Crystal record: RhPt2B (Pmmn)

The starting structure is a calculated one from the Alexandria database (agm005728109).

We optimised the atoms and lattice with plane-wave r2SCAN in our DFT code, keeping the symmetry. We then ran the hybrid HSE06 (our DFT code) on the result. For comparison we relaxed it with PBEsol (our DFT code) and the machine-learned potential SevenNet-l3i5.

Computing times, on virtual CPUs of a shared AMD EPYC server
Method | k-points | One run
r2SCAN (our DFT code) | 15×5×9 | 1.8 min on 1 CPU
r2SCAN (VASP) | 15×5×9 | not given
PBEsol (our DFT code) | 15×5×9 | 72 s on 1 CPU
r2SCAN+SOC (our DFT code) | 15×5×9 | 2 min on 4 CPUs
HSE06 (our DFT code) | 14×5×9 | 2 min on 8 CPUs
HSE12s (our DFT code) | 14×5×9 | 2 min on 8 CPUs
SevenNet-l3i5 | n/a | under 1 s on 1 CPU
One run is the wall time to compute the 8-atom cell from scratch, at fixed geometry with those k-points, plus any analysis of its bands, orbitals and charges, which differs between methods.

HSE06 tends to make a metal's bands too wide and its moments too large, so a GGA is often nearer to measurement. The density of states is a broadened average over interpolated bands, and can be 20% or more from the value at the Fermi level itself.

Property | r2SCAN | HSE06 | PBEsol | SevenNet-l3i5
Formation energy (eV/atom) | −0.208 | n/a | −0.195 | −0.206
Volume per atom (Å³) | 13.07 | n/a | 12.81 | 13.62
Bulk modulus (GPa) | n/a | n/a | 253 | 197
Density of states at E_F (states/eV per atom) | 0.63 | 0.44 | 0.68 | n/a
Shear modulus (GPa) | n/a | n/a | 54 | 40
Debye temperature from elasticity (K) | n/a | n/a | 262 | 229
Highest phonon at Γ (cm⁻¹) | n/a | n/a | 522 | 534

It has no band gap in r2SCAN, and the states at the Fermi level are mainly Pt d and Rh d. It has none in HSE06 or HSE12s either.

At 0 K, PBEsol finds no imaginary vibration at the zone centre.

The crystal is orthorhombic (Pmmn). Its primitive cell in extended XYZ format, in Å:
8
Lattice="2.7938 0 0 0 7.7818 0 0 0 4.8079" pbc="T T T"
B 1.397 0 0.41
B 0 3.891 4.398
Rh 1.397 3.891 1.138
Rh 0 0 3.67
Pt 1.397 2.472 3.523
Pt 0 1.418 1.285
Pt 1.397 5.309 3.523
Pt 0 6.363 1.285